Crystal record: In7Ge5 (Pmm2)

This crystal was derived from In7Sn5 (Pmm2) by replacing Sn by Ge.

The geometry is from r2SCAN (our DFT code, 500 eV cutoff) under symmetry constraints. Values from PBEsol (our DFT code) and the machine-learned potential PET-MAD-S 1.6 follow a separate relaxation.

Computing times, on virtual CPUs of a shared AMD EPYC server
Method | k-points | One run
r2SCAN (our DFT code) | 10×3×3 | 93 s on 1 CPU
r2SCAN (GPAW) | 10×3×3 | not given
PBEsol (our DFT code) | 10×3×3 | 54 s on 1 CPU
r2SCAN+SOC (our DFT code) | 10×3×3 | 83 s on 4 CPUs
HSE06 (our DFT code) | 10×3×3 | 2.8 min on 6 CPUs
PET-MAD-S 1.6 | n/a | under 1 s on 1 CPU
One run is the wall time to compute the 12-atom cell from scratch, at fixed geometry with those k-points, plus any analysis of its bands, orbitals and charges, which differs between methods.

A machine-learned potential finds that this structure, once disturbed, distorts and gains at least 13 meV per atom. The density of states is a broadened average over interpolated bands, and can be 20% or more from the value at the Fermi level itself.

Formation energy (eV/atom): r2SCAN gives 0.231, PBEsol gives 0.122, PET-MAD-S 1.6 gives 0.243
Volume per atom (Å³): r2SCAN gives 23.36, PBEsol gives 22.60, PET-MAD-S 1.6 gives 23.34
Density of states within 0.4 eV of E_F (states/eV per atom): r2SCAN gives 0.40, PBEsol gives 0.41
Highest phonon at Γ (cm⁻¹): PBEsol gives 144, PET-MAD-S 1.6 gives 142

It has no band gap in r2SCAN, and the states at the Fermi level are mainly Ge p and In p. It has none in HSE06 either.

At 0 K, PBEsol finds a vibration that is very soft or unstable. In r2SCAN it is unstable against its elements.

data_In7Ge5
_symmetry_space_group_name_H-M 'Pmm2'
_symmetry_Int_Tables_number 25
_cell_length_a 3.189
_cell_length_b 10.347
_cell_length_c 8.495
_cell_angle_alpha 90
_cell_angle_beta 90
_cell_angle_gamma 90
loop_
_atom_site_label
_atom_site_fract_x
_atom_site_fract_y
_atom_site_fract_z
In1 0 0 0.0511
In2 0 0 0.4388
In3 0.5 0.5 0.2099
In4 0 0.3467 0.5153
In5 0.5 0.1525 0.7462
Ge1 0.5 0.5 0.8324
Ge2 0 0.3083 0.9843
Ge3 0.5 0.2149 0.2383